Monoclinic Mn2Ti3O8 from first principles

This crystal was derived from Cu2Ti3O8 (C2/m) by replacing Cu by Fe, then replacing Fe by Mn.

r2SCAN: meta-GGA DFT (VASP), gave the structure
HSE06: hybrid DFT (VASP), at the r2SCAN geometry
PBEsol: plane-wave DFT (Quantum ESPRESSO), relaxed for itself

Computing times, on virtual CPUs of a shared Intel Xeon server
Method | k-points | One run
r2SCAN (VASP) | 6×6×6 | not given
PBEsol (Quantum ESPRESSO) | 6×6×6 | 3.1 min on 16 CPUs
HSE06 (VASP) | 4×4×4 | not given
PBEsol+DMFT (w2dynamics) | 8×6×6 | not given
One run is the wall time to compute the 13-atom cell from scratch, at fixed geometry with those k-points, plus any analysis of its bands, orbitals and charges, which differs between methods. DMFT's k-points and times are for primitive cells, which can have fewer atoms, and one run covers its bands and all the iterations of its loop.

The cell's proportions changed by 42% as it relaxed. The formation energy's elemental references include antiferromagnetic fcc Mn. Bulk Mn2Ti3O8 was computed with parallel spins. At its relaxed geometry under PBEsol, one antiparallel start ends about 20 meV per magnetic atom lower, so the moment, gap and stability given are not the ground state's.

Method | Band gap (eV) | Formation energy (eV/atom) | Spin moment per atom (μB) | Volume per atom (Å³)
r2SCAN | 1.24 | −2.949 | 0.77 | 11.24
HSE06 | 2.64 | n/a | 0.77 | n/a
PBEsol | 0.54 | −2.591 | 0.77 | 10.98

In r2SCAN the valence edge is mainly Mn d and O p; the conduction edge is mainly Ti d. Dynamical mean-field theory (PBEsol+DMFT in w2dynamics; U = 6.8 eV and J = 0.76 eV on Mn d; U = 4.6 eV and J = 0.57 eV on Ti d; a static U of 8 eV on O p) describes the paramagnet at 600 K. Such results depend on U and J, and a gap is typically 0.6 eV off. The paramagnet is an insulator, whose states are 54% Ti and Mn d just below the gap and 87% just above. It has a gap of about 3.2 eV and unscreened d moments of up to 4.8 μB.

At 0 K, the machine-learned potential MACE-MPA-0 finds no imaginary vibration in a supercell of 26 atoms.

{"space_group": "C2/m (No. 12)", "abc_angstrom": [10.527, 5.971, 4.989], "angles": [90, 111.23, 90], "sites": [["O", "4i", 0.1053, 0, 0.4151], ["O", "4i", 0.3948, 0, 0.5726], ["O", "8j", 0.3875, 0.2747, 0.0962], ["Ti", "2a", 0, 0, 0], ["Ti", "4h", 0, 0.2663, 0.5], ["Mn", "4i", 0.7208, 0, 0.1564]]}